Relaxed structures: W2Mo2Ru3Rh

A uniaxial stress strained W2Mo2Ru3Rh along [100]. Positive strain is tensile. Indices refer to the conventional cell of the ordered crystal (Pm). The atoms and the rest of the lattice relaxed, so that the only stress is the imposed one.

W2Mo2Ru3Rh (Pm), relaxed in PBEsol (VASP):
{"group": "Pm", "cell": {"a": 6.489, "b": 2.749, "c": 6.491, "beta": 94.4}, "sites": [["Mo", "1a", 0.8328, 0, 0.1668], ["Mo", "1b", 0.5835, 0.5, 0.416], ["Rh", "1a", 0.9159, 0, 0.5842], ["Ru", "1a", 0.4171, 0, 0.0837], ["Ru", "1b", 0.1686, 0.5, 0.3317], ["Ru", "1b", 0.6659, 0.5, 0.834], ["W", "1a", 0.3338, 0, 0.6656], ["W", "1b", 0.0824, 0.5, 0.9181]]}

W2Mo2Ru3Rh (Pm), -1.2% uniaxial strain along [100], relaxed in r2SCAN (VASP):
{"group": "Pm", "cell": {"a": 6.452, "b": 2.774, "c": 6.555, "beta": 94.16}, "sites": [["Mo", "1a", 0.8334, 0, 0.1664], ["Mo", "1b", 0.5834, 0.5, 0.4156], ["Rh", "1a", 0.9156, 0, 0.5847], ["Ru", "1a", 0.4165, 0, 0.0838], ["Ru", "1b", 0.1684, 0.5, 0.3322], ["Ru", "1b", 0.6657, 0.5, 0.8342], ["W", "1a", 0.3342, 0, 0.6654], ["W", "1b", 0.0829, 0.5, 0.9175]]}

W2Mo2Ru3Rh (Pm), -1.2% uniaxial strain along [100], relaxed in PBEsol (VASP):
{"group": "Pm", "cell": {"a": 6.412, "b": 2.76, "c": 6.514, "beta": 94.22}, "sites": [["Mo", "1a", 0.8331, 0, 0.1667], ["Mo", "1b", 0.5838, 0.5, 0.4155], ["Rh", "1a", 0.9155, 0, 0.5845], ["Ru", "1a", 0.4166, 0, 0.0841], ["Ru", "1b", 0.1681, 0.5, 0.3321], ["Ru", "1b", 0.6656, 0.5, 0.8345], ["W", "1a", 0.3344, 0, 0.6651], ["W", "1b", 0.0827, 0.5, 0.9175]]}

W2Mo2Ru3Rh (Pm), -2.4% uniaxial strain along [100], relaxed in r2SCAN (VASP):
{"group": "Pm", "cell": {"a": 6.374, "b": 2.789, "c": 6.576, "beta": 93.94}, "sites": [["Mo", "1a", 0.8339, 0, 0.1661], ["Mo", "1b", 0.5839, 0.5, 0.4149], ["Rh", "1a", 0.915, 0, 0.5852], ["Ru", "1a", 0.4158, 0, 0.0845], ["Ru", "1b", 0.1677, 0.5, 0.3329], ["Ru", "1b", 0.6652, 0.5, 0.8352], ["W", "1a", 0.335, 0, 0.6645], ["W", "1b", 0.0834, 0.5, 0.9166]]}

W2Mo2Ru3Rh (Pm), -2.4% uniaxial strain along [100], relaxed in PBEsol (VASP):
{"group": "Pm", "cell": {"a": 6.334, "b": 2.774, "c": 6.534, "beta": 94.01}, "sites": [["Mo", "1a", 0.8337, 0, 0.1664], ["Mo", "1b", 0.5844, 0.5, 0.4147], ["Rh", "1a", 0.9149, 0, 0.5851], ["Ru", "1a", 0.4159, 0, 0.0847], ["Ru", "1b", 0.1674, 0.5, 0.3327], ["Ru", "1b", 0.6652, 0.5, 0.8354], ["W", "1a", 0.3352, 0, 0.6642], ["W", "1b", 0.0832, 0.5, 0.9167]]}

W2Mo2Ru3Rh (Pm), -3.6% uniaxial strain along [100], relaxed in r2SCAN (VASP):
{"group": "Pm", "cell": {"a": 6.295, "b": 2.808, "c": 6.592, "beta": 93.69}, "sites": [["Mo", "1a", 0.835, 0, 0.1653], ["Mo", "1b", 0.5849, 0.5, 0.4134], ["Rh", "1a", 0.9139, 0, 0.5864], ["Ru", "1a", 0.4146, 0, 0.0858], ["Ru", "1b", 0.1665, 0.5, 0.3343], ["Ru", "1b", 0.6643, 0.5, 0.8368], ["W", "1a", 0.3364, 0, 0.6629], ["W", "1b", 0.0844, 0.5, 0.915]]}

W2Mo2Ru3Rh (Pm), -3.6% uniaxial strain along [100], relaxed in PBEsol (VASP):
{"group": "Pm", "cell": {"a": 6.256, "b": 2.793, "c": 6.551, "beta": 93.78}, "sites": [["Mo", "1a", 0.8347, 0, 0.1657], ["Mo", "1b", 0.5853, 0.5, 0.4134], ["Rh", "1a", 0.914, 0, 0.5862], ["Ru", "1a", 0.4148, 0, 0.0859], ["Ru", "1b", 0.1663, 0.5, 0.334], ["Ru", "1b", 0.6643, 0.5, 0.8369], ["W", "1a", 0.3365, 0, 0.6628], ["W", "1b", 0.0842, 0.5, 0.9153]]}

W2Mo2Ru3Rh (Pm), -3.6% uniaxial strain along [100], other dimensions held, relaxed in r2SCAN (VASP):
{"group": "Pm", "cell": {"a": 6.295, "b": 2.762, "c": 6.531, "beta": 94.21}, "sites": [["Mo", "1a", 0.8339, 0, 0.1664], ["Mo", "1b", 0.5842, 0.5, 0.4147], ["Rh", "1a", 0.9147, 0, 0.585], ["Ru", "1a", 0.416, 0, 0.0848], ["Ru", "1b", 0.1673, 0.5, 0.3329], ["Ru", "1b", 0.6653, 0.5, 0.8354], ["W", "1a", 0.3352, 0, 0.6643], ["W", "1b", 0.0833, 0.5, 0.9165]]}

W2Mo2Ru3Rh (Pm), -3.6% uniaxial strain along [100], other dimensions held, relaxed in PBEsol (VASP):
{"group": "Pm", "cell": {"a": 6.256, "b": 2.749, "c": 6.49, "beta": 94.24}, "sites": [["Mo", "1a", 0.8338, 0, 0.1667], ["Mo", "1b", 0.5846, 0.5, 0.4145], ["Rh", "1a", 0.9147, 0, 0.585], ["Ru", "1a", 0.416, 0, 0.085], ["Ru", "1b", 0.167, 0.5, 0.3329], ["Ru", "1b", 0.6652, 0.5, 0.8356], ["W", "1a", 0.3355, 0, 0.6639], ["W", "1b", 0.0832, 0.5, 0.9165]]}
